Relaxed structures: Mg2Al2Se5

Hydrostatic pressure was applied to Mg2Al2Se5. The atoms and the lattice relaxed at each pressure.

Mg2Al2Se5 (P-3m1), relaxed in HSE06+D3 (VASP):
{"group": "P-3m1", "cell": {"a": 3.86, "c": 16.128}, "sites": [["Al", "2d", "1/3", "2/3", 0.6735], ["Mg", "2d", "1/3", "2/3", 0.0979], ["Se", "1a", 0, 0, 0], ["Se", "2d", "1/3", "2/3", 0.3918], ["Se", "2d", "1/3", "2/3", 0.8149]]}

Mg2Al2Se5 (P-3m1), relaxed in rev-vdW-DF2 (VASP):
{"group": "P-3m1", "cell": {"a": 3.892, "c": 16.049}, "sites": [["Al", "2d", "1/3", "2/3", 0.6689], ["Mg", "2d", "1/3", "2/3", 0.0994], ["Se", "1a", 0, 0, 0], ["Se", "2d", "1/3", "2/3", 0.3983], ["Se", "2d", "1/3", "2/3", 0.8127]]}

Mg2Al2Se5 (P-3m1), relaxed in SCAN+rVV10 (VASP):
{"group": "P-3m1", "cell": {"a": 3.868, "c": 16.091}, "sites": [["Al", "2d", "1/3", "2/3", 0.672], ["Mg", "2d", "1/3", "2/3", 0.0984], ["Se", "1a", 0, 0, 0], ["Se", "2d", "1/3", "2/3", 0.3936], ["Se", "2d", "1/3", "2/3", 0.8139]]}

Mg2Al2Se5 (P-3m1), at 1 GPa, relaxed in HSE06+D3 (VASP):
{"group": "P-3m1", "cell": {"a": 3.839, "c": 15.868}, "sites": [["Al", "2d", "1/3", "2/3", 0.6692], ["Mg", "2d", "1/3", "2/3", 0.099], ["Se", "1a", 0, 0, 0], ["Se", "2d", "1/3", "2/3", 0.3972], ["Se", "2d", "1/3", "2/3", 0.8126]]}

Mg2Al2Se5 (P-3m1), at 1 GPa, relaxed in rev-vdW-DF2 (VASP):
{"group": "P-3m1", "cell": {"a": 3.869, "c": 15.859}, "sites": [["Al", "2d", "1/3", "2/3", 0.6661], ["Mg", "2d", "1/3", "2/3", 0.1], ["Se", "1a", 0, 0, 0], ["Se", "2d", "1/3", "2/3", 0.4019], ["Se", "2d", "1/3", "2/3", 0.8111]]}

Mg2Al2Se5 (P-3m1), at 1 GPa, relaxed in r2SCAN+D3(BJ) (VASP):
{"group": "P-3m1", "cell": {"a": 3.838, "c": 15.798}, "sites": [["Al", "2d", "1/3", "2/3", 0.6672], ["Mg", "2d", "1/3", "2/3", 0.0996], ["Se", "1a", 0, 0, 0], ["Se", "2d", "1/3", "2/3", 0.3994], ["Se", "2d", "1/3", "2/3", 0.8111]]}

Mg2Al2Se5 (P-3m1), at 1 GPa, relaxed in SCAN+rVV10 (VASP):
{"group": "P-3m1", "cell": {"a": 3.848, "c": 15.815}, "sites": [["Al", "2d", "1/3", "2/3", 0.6667], ["Mg", "2d", "1/3", "2/3", 0.0999], ["Se", "1a", 0, 0, 0], ["Se", "2d", "1/3", "2/3", 0.3997], ["Se", "2d", "1/3", "2/3", 0.8108]]}

Mg2Al2Se5 (P-3m1), at 2 GPa, relaxed in HSE06+D3 (VASP):
{"group": "P-3m1", "cell": {"a": 3.819, "c": 15.697}, "sites": [["Al", "2d", "1/3", "2/3", 0.6666], ["Mg", "2d", "1/3", "2/3", 0.0997], ["Se", "1a", 0, 0, 0], ["Se", "2d", "1/3", "2/3", 0.4006], ["Se", "2d", "1/3", "2/3", 0.8111]]}

Mg2Al2Se5 (P-3m1), at 2 GPa, relaxed in rev-vdW-DF2 (VASP):
{"group": "P-3m1", "cell": {"a": 3.847, "c": 15.726}, "sites": [["Al", "2d", "1/3", "2/3", 0.6644], ["Mg", "2d", "1/3", "2/3", 0.1004], ["Se", "1a", 0, 0, 0], ["Se", "2d", "1/3", "2/3", 0.4043], ["Se", "2d", "1/3", "2/3", 0.8102]]}

Mg2Al2Se5 (P-3m1), at 2 GPa, relaxed in r2SCAN+D3(BJ) (VASP):
{"group": "P-3m1", "cell": {"a": 3.819, "c": 15.665}, "sites": [["Al", "2d", "1/3", "2/3", 0.6654], ["Mg", "2d", "1/3", "2/3", 0.1], ["Se", "1a", 0, 0, 0], ["Se", "2d", "1/3", "2/3", 0.4018], ["Se", "2d", "1/3", "2/3", 0.8102]]}

Mg2Al2Se5 (P-3m1), at 2 GPa, relaxed in SCAN+rVV10 (VASP):
{"group": "P-3m1", "cell": {"a": 3.827, "c": 15.7}, "sites": [["Al", "2d", "1/3", "2/3", 0.6655], ["Mg", "2d", "1/3", "2/3", 0.1001], ["Se", "1a", 0, 0, 0], ["Se", "2d", "1/3", "2/3", 0.4016], ["Se", "2d", "1/3", "2/3", 0.8103]]}

Mg2Al2Se5 (P-3m1), at 3 GPa, relaxed in HSE06+D3 (VASP):
{"group": "P-3m1", "cell": {"a": 3.8, "c": 15.568}, "sites": [["Al", "2d", "1/3", "2/3", 0.6648], ["Mg", "2d", "1/3", "2/3", 0.1001], ["Se", "1a", 0, 0, 0], ["Se", "2d", "1/3", "2/3", 0.403], ["Se", "2d", "1/3", "2/3", 0.8102]]}

Mg2Al2Se5 (P-3m1), at 3 GPa, relaxed in rev-vdW-DF2 (VASP):
{"group": "P-3m1", "cell": {"a": 3.827, "c": 15.619}, "sites": [["Al", "2d", "1/3", "2/3", 0.6631], ["Mg", "2d", "1/3", "2/3", 0.1006], ["Se", "1a", 0, 0, 0], ["Se", "2d", "1/3", "2/3", 0.4061], ["Se", "2d", "1/3", "2/3", 0.8095]]}

Mg2Al2Se5 (P-3m1), at 3 GPa, relaxed in r2SCAN+D3(BJ) (VASP):
{"group": "P-3m1", "cell": {"a": 3.8, "c": 15.558}, "sites": [["Al", "2d", "1/3", "2/3", 0.6641], ["Mg", "2d", "1/3", "2/3", 0.1003], ["Se", "1a", 0, 0, 0], ["Se", "2d", "1/3", "2/3", 0.4037], ["Se", "2d", "1/3", "2/3", 0.8095]]}

Mg2Al2Se5 (P-3m1), at 3 GPa, relaxed in SCAN+rVV10 (VASP):
{"group": "P-3m1", "cell": {"a": 3.809, "c": 15.609}, "sites": [["Al", "2d", "1/3", "2/3", 0.6648], ["Mg", "2d", "1/3", "2/3", 0.1002], ["Se", "1a", 0, 0, 0], ["Se", "2d", "1/3", "2/3", 0.4029], ["Se", "2d", "1/3", "2/3", 0.81]]}
